Relaxed structures: LaYO3

In LaYO3, a fraction x of the Y atoms was replaced by Lu. Every composition used one cell of 10 atoms with 2 of these sites, and the atoms and the lattice relaxed.

LaYO3 (P-6m2), relaxed in MS0 (VASP):
{"group": "P-6m2", "cell": {"a": 6.143, "c": 3.141}, "sites": [["La", "1f", "2/3", "1/3", 0.5], ["O", "3j", 0.0145, 0.5072, 0], ["Y", "1d", "1/3", "2/3", 0.5]]}

La2YLuO6 (P-6m2), relaxed in PBEsol (our DFT code):
{"group": "P-6m2", "cell": {"a": 6.087, "c": 6.209}, "sites": [["La", "1c", "1/3", "2/3", 0], ["La", "1d", "1/3", "2/3", 0.5], ["Lu", "1e", "2/3", "1/3", 0], ["O", "6n", 0.5087, 0.0175, 0.2476], ["Y", "1f", "2/3", "1/3", 0.5]]}

La2YLuO6 (P-6m2), relaxed in r2SCAN+D3(BJ) (our DFT code):
{"group": "P-6m2", "cell": {"a": 6.112, "c": 6.242}, "sites": [["La", "1c", "1/3", "2/3", 0], ["La", "1d", "1/3", "2/3", 0.5], ["Lu", "1e", "2/3", "1/3", 0], ["O", "6n", 0.5091, 0.0181, 0.2474], ["Y", "1f", "2/3", "1/3", 0.5]]}

La2YLuO6 (P-6m2), relaxed in MS0 (VASP):
{"group": "P-6m2", "cell": {"a": 6.11, "c": 6.238}, "sites": [["La", "1c", "1/3", "2/3", 0], ["La", "1d", "1/3", "2/3", 0.5], ["Lu", "1e", "2/3", "1/3", 0], ["O", "6n", 0.5084, 0.0168, 0.2477], ["Y", "1f", "2/3", "1/3", 0.5]]}

La2YLuO6 (P-6m2), relaxed in PBE0 (VASP):
{"group": "P-6m2", "cell": {"a": 6.12, "c": 6.244}, "sites": [["La", "1c", "1/3", "2/3", 0], ["La", "1d", "1/3", "2/3", 0.5], ["Lu", "1e", "2/3", "1/3", 0], ["O", "6n", 0.5083, 0.0165, 0.2485], ["Y", "1f", "2/3", "1/3", 0.5]]}

La2YLuO6 (P-6m2), relaxed in HSE06 (VASP):
{"group": "P-6m2", "cell": {"a": 6.118, "c": 6.243}, "sites": [["La", "1c", "1/3", "2/3", 0], ["La", "1d", "1/3", "2/3", 0.5], ["Lu", "1e", "2/3", "1/3", 0], ["O", "6n", 0.5082, 0.0165, 0.2485], ["Y", "1f", "2/3", "1/3", 0.5]]}
